Relaxed structures: W2Se3Te

In W2Se3Te, one Se atom in 18 (site 3 of 3) was replaced by As, Sb or I. All runs used one cell of 36 atoms, in which the atoms and the lattice relaxed.

W2Se3Te (P-6m2), relaxed in r2SCAN+D3(BJ):
{"group": "P-6m2", "cell": {"a": 3.351, "c": 26.725}, "sites": [["Se", "2g", 0, 0, 0.1815], ["Se", "2g", 0, 0, 0.3046], ["Se", "2i", "2/3", "1/3", 0.0615], ["Te", "2i", "2/3", "1/3", 0.4299], ["W", "1a", 0, 0, 0], ["W", "1b", 0, 0, 0.5], ["W", "2i", "2/3", "1/3", 0.243]]}

W2Se3Te (P-6m2), relaxed in rVV10:
{"group": "P-6m2", "cell": {"a": 3.409, "c": 26.941}, "sites": [["Se", "2g", 0, 0, 0.1804], ["Se", "2g", 0, 0, 0.3049], ["Se", "2i", "2/3", "1/3", 0.0622], ["Te", "2i", "2/3", "1/3", 0.4292], ["W", "1a", 0, 0, 0], ["W", "1b", 0, 0, 0.5], ["W", "2i", "2/3", "1/3", 0.2427]]}

W2Se3Te (P-6m2), relaxed in r2SCAN+D3(BJ)-ATM:
{"group": "P-6m2", "cell": {"a": 3.358, "c": 27.013}, "sites": [["Se", "2g", 0, 0, 0.1821], ["Se", "2g", 0, 0, 0.3039], ["Se", "2h", "1/3", "2/3", 0.0609], ["Te", "2h", "1/3", "2/3", 0.4306], ["W", "1a", 0, 0, 0], ["W", "1b", 0, 0, 0.5], ["W", "2h", "1/3", "2/3", 0.243]]}

W2Se3Te (P-6m2), relaxed in HSE06+D3(BJ):
{"group": "P-6m2", "cell": {"a": 3.286, "c": 25.569}, "sites": [["Se", "2g", 0, 0, 0.1792], ["Se", "2g", 0, 0, 0.3083], ["Se", "2i", "2/3", "1/3", 0.0645], ["Te", "2i", "2/3", "1/3", 0.4267], ["W", "1a", 0, 0, 0], ["W", "1b", 0, 0, 0.5], ["W", "2i", "2/3", "1/3", 0.2437]]}

As substituting for Se (site 3 of 3) in W2Se3Te (P-6m2), 1 in 18, relaxed in r2SCAN+D3(BJ):
{"group": "P31m", "cell": {"a": 5.816, "c": 26.504}, "sites": [["As", "1a", 0, 0, 0.0637], ["Se", "1a", 0, 0, 0.9392], ["Se", "2b", "1/3", "2/3", 0.0627], ["Se", "2b", "1/3", "2/3", 0.9397], ["Se", "3c", 0, 0.6664, 0.3027], ["Se", "3c", 0, 0.6666, 0.8203], ["Se", "3c", 0, 0.6667, 0.6964], ["Se", "3c", 0, 0.6676, 0.1788], ["Te", "1a", 0, 0, 0.4289], ["Te", "1a", 0, 0, 0.5702], ["Te", "2b", "1/3", "2/3", 0.4289], ["Te", "2b", "1/3", "2/3", 0.5702], ["W", "1a", 0, 0, 0.2408], ["W", "1a", 0, 0, 0.7584], ["W", "2b", "1/3", "2/3", 0.2407], ["W", "2b", "1/3", "2/3", 0.7584], ["W", "3c", 0, 0.6667, 0.4996], ["W", "3c", 0, 0.6695, 0.0014]]}

As substituting for Se (site 3 of 3) in W2Se3Te (P-6m2), 1 in 18, relaxed in rVV10:
{"group": "P31m", "cell": {"a": 5.915, "c": 26.772}, "sites": [["As", "1a", 0, 0, 0.0641], ["Se", "1a", 0, 0, 0.9382], ["Se", "2b", "1/3", "2/3", 0.0629], ["Se", "2b", "1/3", "2/3", 0.9388], ["Se", "3c", 0, 0.6664, 0.3035], ["Se", "3c", 0, 0.6666, 0.8209], ["Se", "3c", 0, 0.6667, 0.6958], ["Se", "3c", 0, 0.6677, 0.1785], ["Te", "1a", 0, 0, 0.4284], ["Te", "1a", 0, 0, 0.5709], ["Te", "2b", "1/3", "2/3", 0.4285], ["Te", "2b", "1/3", "2/3", 0.5709], ["W", "1a", 0, 0, 0.2411], ["W", "1a", 0, 0, 0.7584], ["W", "2b", "1/3", "2/3", 0.2409], ["W", "2b", "1/3", "2/3", 0.7584], ["W", "3c", 0, 0.6667, 0.4997], ["W", "3c", 0, 0.6698, 0.0011]]}

As substituting for Se (site 3 of 3) in W2Se3Te (P-6m2), 1 in 18, relaxed in r2SCAN+D3(BJ)-ATM:
{"group": "P31m", "cell": {"a": 5.827, "c": 26.766}, "sites": [["As", "1a", 0, 0, 0.0633], ["Se", "1a", 0, 0, 0.94], ["Se", "2b", "1/3", "2/3", 0.0623], ["Se", "2b", "1/3", "2/3", 0.9404], ["Se", "3c", 0, 0.6664, 0.302], ["Se", "3c", 0, 0.6666, 0.8198], ["Se", "3c", 0, 0.6667, 0.6971], ["Se", "3c", 0, 0.6675, 0.1792], ["Te", "1a", 0, 0, 0.4296], ["Te", "1a", 0, 0, 0.5695], ["Te", "2b", "1/3", "2/3", 0.4296], ["Te", "2b", "1/3", "2/3", 0.5695], ["W", "1a", 0, 0, 0.2407], ["W", "1a", 0, 0, 0.7584], ["W", "2b", "1/3", "2/3", 0.2405], ["W", "2b", "1/3", "2/3", 0.7584], ["W", "3c", 0, 0.6667, 0.4995], ["W", "3c", 0, 0.6695, 0.0016]]}

Sb substituting for Se (site 3 of 3) in W2Se3Te (P-6m2), 1 in 18, relaxed in r2SCAN+D3(BJ):
{"group": "P31m", "cell": {"a": 5.829, "c": 26.661}, "sites": [["Sb", "1a", 0, 0, 0.0689], ["Se", "1a", 0, 0, 0.9384], ["Se", "2b", "1/3", "2/3", 0.0595], ["Se", "2b", "1/3", "2/3", 0.9361], ["Se", "3c", 0, 0.6666, 0.6959], ["Se", "3c", 0, 0.6667, 0.1817], ["Se", "3c", 0, 0.6668, 0.3047], ["Se", "3c", 0, 0.6669, 0.8189], ["Te", "1a", 0, 0, 0.4303], ["Te", "1a", 0, 0, 0.5704], ["Te", "2b", "1/3", "2/3", 0.4302], ["Te", "2b", "1/3", "2/3", 0.5704], ["W", "1a", 0, 0, 0.2431], ["W", "1a", 0, 0, 0.7574], ["W", "2b", "1/3", "2/3", 0.2432], ["W", "2b", "1/3", "2/3", 0.7574], ["W", "3c", 0, 0.662, 0.9979], ["W", "3c", 0, 0.6666, 0.5003]]}

Sb substituting for Se (site 3 of 3) in W2Se3Te (P-6m2), 1 in 18, relaxed in rVV10:
{"group": "P31m", "cell": {"a": 5.928, "c": 26.941}, "sites": [["Sb", "1a", 0, 0, 0.0692], ["Se", "1a", 0, 0, 0.9374], ["Se", "2b", "1/3", "2/3", 0.0596], ["Se", "2b", "1/3", "2/3", 0.9351], ["Se", "3c", 0, 0.6666, 0.6952], ["Se", "3c", 0, 0.6667, 0.1815], ["Se", "3c", 0, 0.6668, 0.3056], ["Se", "3c", 0, 0.6669, 0.8193], ["Te", "1a", 0, 0, 0.4298], ["Te", "1a", 0, 0, 0.5711], ["Te", "2b", "1/3", "2/3", 0.4298], ["Te", "2b", "1/3", "2/3", 0.5711], ["W", "1a", 0, 0, 0.2435], ["W", "1a", 0, 0, 0.7572], ["W", "2b", "1/3", "2/3", 0.2436], ["W", "2b", "1/3", "2/3", 0.7573], ["W", "3c", 0, 0.6623, 0.9975], ["W", "3c", 0, 0.6666, 0.5004]]}

Sb substituting for Se (site 3 of 3) in W2Se3Te (P-6m2), 1 in 18, relaxed in r2SCAN+D3(BJ)-ATM:
{"group": "P31m", "cell": {"a": 5.84, "c": 26.955}, "sites": [["Sb", "1a", 0, 0, 0.0683], ["Se", "1a", 0, 0, 0.939], ["Se", "2b", "1/3", "2/3", 0.0587], ["Se", "2b", "1/3", "2/3", 0.9367], ["Se", "3c", 0, 0.6666, 0.1824], ["Se", "3c", 0, 0.6666, 0.6965], ["Se", "3c", 0, 0.6668, 0.8182], ["Se", "3c", 0, 0.6668, 0.3041], ["Te", "1a", 0, 0, 0.431], ["Te", "1a", 0, 0, 0.5697], ["Te", "2b", "1/3", "2/3", 0.431], ["Te", "2b", "1/3", "2/3", 0.5697], ["W", "1a", 0, 0, 0.2431], ["W", "1a", 0, 0, 0.7573], ["W", "2b", "1/3", "2/3", 0.2433], ["W", "2b", "1/3", "2/3", 0.7574], ["W", "3c", 0, 0.6623, 0.9978], ["W", "3c", 0, 0.6666, 0.5004]]}

I substituting for Se (site 3 of 3) in W2Se3Te (P-6m2), 1 in 18, relaxed in r2SCAN+D3(BJ):
{"group": "P31m", "cell": {"a": 5.817, "c": 26.894}, "sites": [["I", "1a", 0, 0, 0.0674], ["Se", "1a", 0, 0, 0.9401], ["Se", "2b", "1/3", "2/3", 0.0602], ["Se", "2b", "1/3", "2/3", 0.9336], ["Se", "3c", 0, 0.6658, 0.1844], ["Se", "3c", 0, 0.6665, 0.6945], ["Se", "3c", 0, 0.6667, 0.3066], ["Se", "3c", 0, 0.6671, 0.8167], ["Te", "1a", 0, 0, 0.4309], ["Te", "1a", 0, 0, 0.5701], ["Te", "2b", "1/3", "2/3", 0.431], ["Te", "2b", "1/3", "2/3", 0.5701], ["W", "1a", 0, 0, 0.2454], ["W", "1a", 0, 0, 0.7556], ["W", "2b", "1/3", "2/3", 0.2455], ["W", "2b", "1/3", "2/3", 0.7557], ["W", "3c", 0, 0.643, 0.9968], ["W", "3c", 0, 0.6666, 0.5005]]}

I substituting for Se (site 3 of 3) in W2Se3Te (P-6m2), 1 in 18, relaxed in rVV10:
{"group": "P31m", "cell": {"a": 5.915, "c": 27.136}, "sites": [["I", "1a", 0, 0, 0.0678], ["Se", "1a", 0, 0, 0.9397], ["Se", "2b", "1/3", "2/3", 0.0609], ["Se", "2b", "1/3", "2/3", 0.9326], ["Se", "3c", 0, 0.6657, 0.1836], ["Se", "3c", 0, 0.6664, 0.6941], ["Se", "3c", 0, 0.6666, 0.3071], ["Se", "3c", 0, 0.6672, 0.8175], ["Te", "1a", 0, 0, 0.4304], ["Te", "1a", 0, 0, 0.5708], ["Te", "2b", "1/3", "2/3", 0.4304], ["Te", "2b", "1/3", "2/3", 0.5708], ["W", "1a", 0, 0, 0.2453], ["W", "1a", 0, 0, 0.7557], ["W", "2b", "1/3", "2/3", 0.2454], ["W", "2b", "1/3", "2/3", 0.7559], ["W", "3c", 0, 0.641, 0.9966], ["W", "3c", 0, 0.6666, 0.5006]]}

I substituting for Se (site 3 of 3) in W2Se3Te (P-6m2), 1 in 18, relaxed in r2SCAN+D3(BJ)-ATM:
{"group": "P31m", "cell": {"a": 5.828, "c": 27.181}, "sites": [["I", "1a", 0, 0, 0.0669], ["Se", "1a", 0, 0, 0.9408], ["Se", "2b", "1/3", "2/3", 0.0596], ["Se", "2b", "1/3", "2/3", 0.9343], ["Se", "3c", 0, 0.6659, 0.185], ["Se", "3c", 0, 0.6665, 0.6952], ["Se", "3c", 0, 0.6666, 0.3059], ["Se", "3c", 0, 0.6671, 0.8161], ["Te", "1a", 0, 0, 0.4317], ["Te", "1a", 0, 0, 0.5693], ["Te", "2b", "1/3", "2/3", 0.4317], ["Te", "2b", "1/3", "2/3", 0.5693], ["W", "1a", 0, 0, 0.2454], ["W", "1a", 0, 0, 0.7556], ["W", "2b", "1/3", "2/3", 0.2455], ["W", "2b", "1/3", "2/3", 0.7557], ["W", "3c", 0, 0.6429, 0.9968], ["W", "3c", 0, 0.6666, 0.5005]]}
